Relaxed structures: ScIn2Al3N6

Films of ScIn2Al3N6 with (10-10) faces were cut to different thicknesses. Each has the bulk's composition, and bare surfaces. Indices refer to the conventional cell of the ordered crystal (P31m). On the hexagonal axes of the simpler crystal in which Sc and In aren't told apart, (10-10) is of the type {11-20}. The in-plane lattice was held at the bulk's, and all atoms relaxed.

The (10-10) surface of ScIn2Al3N6 (P31m), 4.9 Å film, relaxed in PBEsol (VASP):
12
Lattice="5.6852 0 0 0 5.4355 0 0 0 16.2824" pbc="T T F"
N 3.707 3.562 6.442
In 5.548 2.634 6.523
N 5.678 0.578 6.609
Al 4.002 5.309 6.78
Al 0.987 0.018 8.141
N 2.851 0.574 8.141
Sc 2.823 2.771 8.141
N 0.95 3.561 8.141
Al 4.002 5.309 9.503
N 5.678 0.578 9.673
In 5.548 2.634 9.759
N 3.707 3.562 9.84

The (10-10) surface of ScIn2Al3N6 (P31m), 9.8 Å film, relaxed in PBEsol (VASP):
24
Lattice="5.6852 0 0 0 5.4355 0 0 0 21.2061" pbc="T T F"
N 3.723 3.602 6.369
In 5.551 2.67 6.486
N 5.642 0.636 6.752
Al 4.002 5.304 6.901
Sc 2.835 2.726 7.993
N 0.98 3.549 8.071
N 2.837 0.565 8.205
Al 0.987 5.432 8.18
N 3.744 3.499 9.691
N 0.004 0.485 9.819
In 0.01 2.671 9.771
Al 3.795 5.387 9.809
N 2.847 0.485 11.387
In 2.853 2.671 11.435
Al 0.952 5.387 11.397
N 0.901 3.499 11.515
N 5.68 0.565 13.001
Al 3.829 5.432 13.026
N 3.823 3.549 13.135
Sc 5.677 2.726 13.213
Al 1.16 5.304 14.305
N 2.8 0.636 14.454
In 2.709 2.67 14.72
N 0.88 3.602 14.837

The (10-10) surface of ScIn2Al3N6 (P31m), 14.8 Å film, relaxed in PBEsol (VASP):
36
Lattice="5.6852 0 0 0 5.4355 0 0 0 26.1297" pbc="T T F"
N 3.717 3.641 6.354
In 5.545 2.705 6.463
N 5.629 0.681 6.8
Al 3.999 5.328 6.937
Sc 2.832 2.741 7.97
N 0.983 3.575 8.043
Al 0.984 0.016 8.212
N 2.832 0.585 8.246
In 0.006 2.668 9.716
N 3.747 3.512 9.656
Al 3.794 5.392 9.847
N 0.004 0.489 9.861
In 2.857 2.657 11.382
N 0.922 3.491 11.434
N 2.846 0.474 11.455
Al 0.948 5.373 11.461
N 0.007 0.518 13.065
Sc 0.013 2.677 13.065
N 3.837 3.488 13.065
Al 3.816 5.37 13.065
N 2.846 0.474 14.675
In 2.857 2.657 14.748
N 0.922 3.491 14.695
Al 0.948 5.373 14.669
N 0.004 0.489 16.269
Al 3.794 5.392 16.283
In 0.006 2.668 16.414
N 3.747 3.512 16.474
Al 0.984 0.016 17.917
N 2.832 0.585 17.884
N 0.983 3.575 18.086
Sc 2.832 2.741 18.159
Al 3.999 5.328 19.193
N 5.629 0.681 19.33
In 5.545 2.705 19.666
N 3.717 3.641 19.776
